Relaxed structures: Cs2PtH4

Films of Cs2PtH4 with (100) faces were cut to different thicknesses. Each has the bulk's composition, and bare surfaces. The in-plane lattice was held at the bulk's, and all atoms relaxed.

Cs2PtH4 (P42/mnm), relaxed in HSE06 (VASP):
{"group": "P4_2/mnm", "cell": {"a": 6.203, "c": 8.887}, "sites": [["Cs", "4d", 0, 0.5, 0.25], ["H", "4e", 0, 0, 0.1858], ["H", "4f", 0.1883, 0.1883, 0], ["Pt", "2a", 0, 0, 0]]}

The (100) surface of Cs2PtH4 (P42/mnm), 6.1 Å film, relaxed in HSE06 (VASP):
14
Lattice="6.2115 0 0 0 8.8748 0 0 0 18.3873" pbc="T T F"
H 2.019 4.437 6.694
Cs 6.179 2.367 7.615
Cs 6.179 6.508 7.615
H 3.101 2.786 7.871
Pt 3.114 4.437 7.914
H 3.101 6.089 7.871
H 4.26 4.437 9.126
H 1.154 0 9.262
Pt 0.008 0 10.473
H 6.206 1.651 10.516
H 6.206 7.224 10.516
Cs 3.073 2.07 10.773
Cs 3.073 6.805 10.773
H 5.124 0 11.693

The (100) surface of Cs2PtH4 (P42/mnm), 6.1 Å film, relaxed in PBEsol (VASP):
14
Lattice="6.0986 0 0 0 8.6282 0 0 0 18.3873" pbc="T T F"
H 2.018 4.314 6.672
Cs 6.053 2.312 7.629
Cs 6.053 6.316 7.629
H 3.043 2.661 7.887
Pt 3.061 4.314 7.938
H 3.043 5.967 7.887
H 1.123 0 9.204
H 4.173 4.314 9.184
Pt 0.012 0 10.45
H 6.092 1.653 10.501
H 6.092 6.976 10.501
Cs 3.004 2.002 10.758
Cs 3.004 6.626 10.758
H 5.067 0 11.716

The (100) surface of Cs2PtH4 (P42/mnm), 6.1 Å film, relaxed in r2SCAN (VASP):
14
Lattice="6.2006 0 0 0 8.7593 0 0 0 18.3873" pbc="T T F"
H 2.062 4.38 6.639
Cs 6.161 2.341 7.603
Cs 6.161 6.418 7.603
H 3.095 2.728 7.857
Pt 3.11 4.38 7.899
H 3.095 6.031 7.857
H 4.22 4.38 9.144
H 1.12 0 9.243
Pt 0.009 0 10.488
H 6.195 1.652 10.53
H 6.195 7.108 10.53
Cs 3.061 2.038 10.784
Cs 3.061 6.721 10.784
H 5.162 0 11.748

The (100) surface of Cs2PtH4 (P42/mnm), 9.1 Å film, relaxed in HSE06 (VASP):
21
Lattice="6.2115 0 0 0 8.8748 0 0 0 21.4367" pbc="T T F"
H 1.986 4.437 6.599
Cs 0.033 2.351 7.637
Cs 0.033 6.524 7.637
H 3.15 2.785 7.706
Pt 3.16 4.437 7.743
H 3.15 6.09 7.706
H 4.375 4.437 8.884
H 1.03 0 9.426
Pt 0 0 10.718
H 0 1.651 10.718
Cs 3.106 2.192 10.718
Cs 3.106 6.683 10.718
H 0 7.224 10.718
H 5.181 0 12.011
H 1.836 4.437 12.552
H 3.061 2.785 13.731
Pt 3.051 4.437 13.694
H 3.061 6.09 13.731
Cs 6.179 2.351 13.8
Cs 6.179 6.524 13.8
H 4.225 4.437 14.838

The (100) surface of Cs2PtH4 (P42/mnm), 9.1 Å film, relaxed in PBEsol (VASP):
21
Lattice="6.0986 0 0 0 8.6282 0 0 0 21.4367" pbc="T T F"
H 1.986 4.314 6.587
Cs 0.029 2.29 7.69
H 3.093 2.66 7.741
H 3.093 5.968 7.741
Cs 0.029 6.338 7.69
Pt 3.106 4.314 7.786
H 4.28 4.314 8.973
H 1.037 0 9.43
Pt 0 0 10.718
H 0 1.653 10.718
Cs 3.049 2.112 10.718
Cs 3.049 6.516 10.718
H 0 6.975 10.718
H 5.062 0 12.007
H 1.819 4.314 12.464
Cs 6.07 2.29 13.747
H 3.006 2.66 13.696
Pt 2.993 4.314 13.65
H 3.006 5.968 13.696
Cs 6.07 6.338 13.747
H 4.113 4.314 14.849

The (100) surface of Cs2PtH4 (P42/mnm), 9.1 Å film, relaxed in r2SCAN (VASP):
21
Lattice="6.2006 0 0 0 8.7593 0 0 0 21.4367" pbc="T T F"
H 2.036 4.38 6.539
Cs 0.034 2.323 7.643
Cs 0.034 6.436 7.643
H 3.147 2.727 7.695
Pt 3.157 4.38 7.734
H 3.147 6.032 7.695
H 4.329 4.38 8.921
H 1.043 0 9.437
Pt 0 0 10.718
H 0 1.651 10.718
Cs 3.1 2.148 10.718
Cs 3.1 6.612 10.718
H 0 7.108 10.718
H 5.158 0 12
H 1.872 4.38 12.515
H 3.053 2.727 13.741
Pt 3.043 4.38 13.703
H 3.053 6.032 13.741
Cs 6.167 2.323 13.793
Cs 6.167 6.436 13.793
H 4.164 4.38 14.898

The (100) surface of Cs2PtH4 (P42/mnm), 12.2 Å film, relaxed in HSE06 (VASP):
28
Lattice="6.2115 0 0 0 8.8748 0 0 0 24.486" pbc="T T F"
H 1.973 4.437 6.599
Cs 6.208 2.347 7.578
Cs 6.208 6.528 7.578
H 3.123 2.785 7.721
H 3.123 6.09 7.721
Pt 3.134 4.437 7.756
H 4.342 4.437 8.906
H 1.091 0 9.349
Pt 6.192 0 10.574
H 6.19 1.651 10.584
H 6.19 7.224 10.584
Cs 3.074 2.202 10.727
Cs 3.074 6.673 10.727
H 5.088 0 11.801
H 1.982 4.437 12.685
Cs 6.18 2.236 13.759
Cs 6.18 6.639 13.759
H 3.084 2.787 13.902
Pt 3.086 4.437 13.912
H 3.084 6.088 13.902
H 4.197 4.437 15.137
H 1.236 0 15.58
Pt 0.028 0 16.73
H 0.017 1.652 16.765
H 0.017 7.222 16.765
Cs 3.102 2.09 16.908
Cs 3.102 6.785 16.908
H 5.079 0 17.887

The (100) surface of Cs2PtH4 (P42/mnm), 12.2 Å film, relaxed in PBEsol (VASP):
28
Lattice="6.0986 0 0 0 8.6282 0 0 0 24.486" pbc="T T F"
H 1.972 4.314 6.63
Cs 6.088 2.288 7.661
Cs 6.088 6.34 7.661
H 3.066 2.66 7.797
Pt 3.081 4.314 7.839
H 3.066 5.968 7.797
H 4.25 4.314 9.031
H 1.095 0 9.375
Pt 6.081 0 10.601
H 6.076 1.653 10.611
H 6.076 6.976 10.611
Cs 3.01 2.127 10.766
Cs 3.01 6.501 10.766
H 4.979 0 11.831
H 1.93 4.314 12.655
Cs 6.059 2.187 13.72
Cs 6.059 6.441 13.72
H 3.027 2.662 13.875
Pt 3.032 4.314 13.885
H 3.027 5.967 13.875
H 4.144 4.314 15.111
H 1.2 0 15.455
Pt 0.032 0 16.647
H 0.016 1.654 16.689
H 0.016 6.974 16.689
Cs 3.039 2.026 16.825
Cs 3.039 6.602 16.825
H 5.021 0 17.856

The (100) surface of Cs2PtH4 (P42/mnm), 12.2 Å film, relaxed in r2SCAN (VASP):
28
Lattice="6.2006 0 0 0 8.7593 0 0 0 24.486" pbc="T T F"
H 2.023 4.38 6.548
Cs 6.197 2.319 7.581
Cs 6.197 6.441 7.581
H 3.121 2.727 7.717
H 3.121 6.032 7.717
Pt 3.134 4.38 7.752
H 4.301 4.38 8.944
H 1.092 0 9.358
Pt 6.178 0 10.58
H 6.174 1.651 10.588
H 6.174 7.108 10.588
Cs 3.06 2.163 10.74
Cs 3.06 6.596 10.74
H 5.072 0 11.805
H 1.972 4.38 12.681
Cs 6.161 2.217 13.746
Cs 6.161 6.543 13.746
H 3.074 2.729 13.898
Pt 3.077 4.38 13.906
H 3.074 6.031 13.898
H 4.192 4.38 15.128
H 1.2 0 15.542
Pt 0.034 0 16.734
H 0.021 1.653 16.769
H 0.021 7.107 16.769
Cs 3.097 2.061 16.905
Cs 3.097 6.698 16.905
H 5.123 0 17.938

The (100) surface of Cs2PtH4 (P42/mnm), 15.2 Å film, relaxed in HSE06 (VASP):
35
Lattice="6.2115 0 0 0 8.8748 0 0 0 27.5353" pbc="T T F"
H 2.001 4.437 6.547
Cs 0.035 2.347 7.551
Cs 0.035 6.528 7.551
H 3.157 2.785 7.663
Pt 3.167 4.437 7.699
H 3.157 6.09 7.663
H 4.378 4.437 8.845
H 1.104 0 9.338
Pt 0.01 0 10.578
H 0.009 1.651 10.586
H 0.009 7.224 10.586
Cs 3.11 2.204 10.674
Cs 3.11 6.671 10.674
H 5.131 0 11.818
H 1.922 4.437 12.616
Cs 0 2.221 13.768
H 3.106 2.786 13.768
Pt 3.106 4.437 13.768
H 3.106 6.089 13.768
Cs 0 6.654 13.768
H 4.29 4.437 14.92
H 1.081 0 15.717
H 6.203 1.651 16.949
Cs 3.101 2.204 16.861
Cs 3.101 6.671 16.861
H 6.203 7.224 16.949
Pt 6.201 0 16.957
H 5.108 0 18.198
H 1.834 4.437 18.69
Pt 3.044 4.437 19.836
H 3.055 2.785 19.872
H 3.055 6.09 19.872
Cs 6.177 2.347 19.984
Cs 6.177 6.528 19.984
H 4.211 4.437 20.988

The (100) surface of Cs2PtH4 (P42/mnm), 15.2 Å film, relaxed in PBEsol (VASP):
35
Lattice="6.0986 0 0 0 8.6282 0 0 0 27.5353" pbc="T T F"
H 2 4.314 6.603
Cs 0.031 2.286 7.665
Cs 0.031 6.342 7.665
H 3.102 2.66 7.762
Pt 3.116 4.314 7.806
H 3.102 5.968 7.762
H 4.289 4.314 8.993
H 1.106 0 9.397
Pt 0.01 0 10.637
H 0.007 1.653 10.646
H 0.007 6.975 10.646
Cs 3.048 2.13 10.736
Cs 3.048 6.499 10.736
H 5.017 0 11.878
H 1.872 4.314 12.607
Cs 0 2.165 13.768
H 3.049 2.662 13.768
Pt 3.049 4.314 13.768
H 3.049 5.967 13.768
Cs 0 6.464 13.768
H 4.227 4.314 14.928
H 1.081 0 15.658
Cs 3.051 2.13 16.799
Cs 3.051 6.499 16.799
Pt 6.089 0 16.899
H 6.092 1.653 16.889
H 6.092 6.975 16.889
H 4.993 0 18.139
H 1.809 4.314 18.542
Pt 2.983 4.314 19.729
H 2.997 2.66 19.773
H 2.997 5.968 19.773
Cs 6.068 2.286 19.871
Cs 6.068 6.342 19.871
H 4.098 4.314 20.932

The (100) surface of Cs2PtH4 (P42/mnm), 15.2 Å film, relaxed in r2SCAN (VASP):
35
Lattice="6.2006 0 0 0 8.7593 0 0 0 27.5353" pbc="T T F"
H 2.049 4.38 6.506
Cs 0.036 2.317 7.568
Cs 0.036 6.443 7.568
H 3.157 2.727 7.665
Pt 3.168 4.38 7.702
H 3.157 6.032 7.665
H 4.34 4.38 8.889
H 1.105 0 9.359
Pt 0.005 0 10.593
H 0.003 1.651 10.6
H 0.003 7.109 10.6
Cs 3.098 2.163 10.688
Cs 3.098 6.596 10.688
H 5.111 0 11.828
H 1.924 4.38 12.609
Cs 0 2.2 13.768
H 3.1 2.729 13.768
Pt 3.1 4.38 13.768
H 3.1 6.03 13.768
Cs 0 6.56 13.768
H 4.277 4.38 14.927
H 1.089 0 15.707
Cs 3.103 2.163 16.848
Cs 3.103 6.596 16.848
Pt 6.195 0 16.943
H 6.197 1.651 16.936
H 6.197 7.109 16.936
H 5.095 0 18.177
H 1.86 4.38 18.646
Pt 3.032 4.38 19.833
H 3.044 2.727 19.87
H 3.044 6.032 19.87
Cs 6.165 2.317 19.968
Cs 6.165 6.443 19.968
H 4.151 4.38 21.03
